Relaxed structures: Bi4O4TeSe

A uniaxial stress strained Bi4O4TeSe along [010]. Positive strain is tensile. Indices refer to the conventional cell of the ordered crystal (Cmmm). On the tetragonal axes of the simpler crystal in which Te and Se aren't told apart, [010] is of the type <001>. The atoms and the rest of the lattice relaxed, so that the only stress is the imposed one.

Bi4O4TeSe (Cmmm), -1% uniaxial strain along [010], relaxed in r2SCAN (VASP):
{"group": "Cmmm", "cell": {"a": 5.593, "b": 12.431, "c": 5.594}, "sites": [["Bi", "4i", 0, 0.3496, 0], ["Bi", "4j", 0, 0.1506, 0.5], ["O", "8m", 0.25, 0.25, 0.2506], ["Se", "2c", 0, 0.5, 0.5], ["Te", "2a", 0, 0, 0]]}

Bi4O4TeSe (Cmmm), -1% uniaxial strain along [010], relaxed in PBEsol (VASP):
{"group": "Cmmm", "cell": {"a": 5.562, "b": 12.274, "c": 5.563}, "sites": [["Bi", "4i", 0, 0.3512, 0], ["Bi", "4j", 0, 0.149, 0.5], ["O", "8m", 0.25, 0.25, 0.2506], ["Se", "2c", 0, 0.5, 0.5], ["Te", "2a", 0, 0, 0]]}

Bi4O4TeSe (Cmmm), +1% uniaxial strain along [010], relaxed in r2SCAN (VASP):
{"group": "Cmmm", "cell": {"a": 5.571, "b": 12.682, "c": 5.572}, "sites": [["Bi", "4i", 0, 0.3489, 0], ["Bi", "4j", 0, 0.1513, 0.5], ["O", "8m", 0.25, 0.25, 0.2506], ["Se", "2c", 0, 0.5, 0.5], ["Te", "2a", 0, 0, 0]]}

Bi4O4TeSe (Cmmm), +1% uniaxial strain along [010], relaxed in PBEsol (VASP):
{"group": "Cmmm", "cell": {"a": 5.538, "b": 12.522, "c": 5.539}, "sites": [["Bi", "4i", 0, 0.3505, 0], ["Bi", "4j", 0, 0.1496, 0.5], ["O", "8m", 0.25, 0.25, 0.2505], ["Se", "2c", 0, 0.5, 0.5], ["Te", "2a", 0, 0, 0]]}

Bi4O4TeSe (Cmmm), +2% uniaxial strain along [010], relaxed in r2SCAN (VASP):
{"group": "Cmmm", "cell": {"a": 5.561, "b": 12.808, "c": 5.561}, "sites": [["Bi", "4i", 0, 0.3485, 0], ["Bi", "4j", 0, 0.1517, 0.5], ["O", "8m", 0.25, 0.25, 0.2506], ["Se", "2c", 0, 0.5, 0.5], ["Te", "2a", 0, 0, 0]]}

Bi4O4TeSe (Cmmm), +2% uniaxial strain along [010], relaxed in PBEsol (VASP):
{"group": "Cmmm", "cell": {"a": 5.527, "b": 12.646, "c": 5.528}, "sites": [["Bi", "4i", 0, 0.3501, 0], ["Bi", "4j", 0, 0.15, 0.5], ["O", "8m", 0.25, 0.25, 0.2505], ["Se", "2c", 0, 0.5, 0.5], ["Te", "2a", 0, 0, 0]]}

Bi4O4TeSe (Cmmm), +2% uniaxial strain along [010], other dimensions held, relaxed in r2SCAN (VASP):
{"group": "Cmmm", "cell": {"a": 5.582, "b": 12.808, "c": 5.583}, "sites": [["Bi", "4i", 0, 0.3482, 0], ["Bi", "4j", 0, 0.152, 0.5], ["O", "8m", 0.25, 0.25, 0.2506], ["Se", "2c", 0, 0.5, 0.5], ["Te", "2a", 0, 0, 0]]}

Bi4O4TeSe (Cmmm), +2% uniaxial strain along [010], other dimensions held, relaxed in PBEsol (VASP):
{"group": "Cmmm", "cell": {"a": 5.549, "b": 12.646, "c": 5.551}, "sites": [["Bi", "4i", 0, 0.3498, 0], ["Bi", "4j", 0, 0.1504, 0.5], ["O", "8m", 0.25, 0.25, 0.2505], ["Se", "2c", 0, 0.5, 0.5], ["Te", "2a", 0, 0, 0]]}
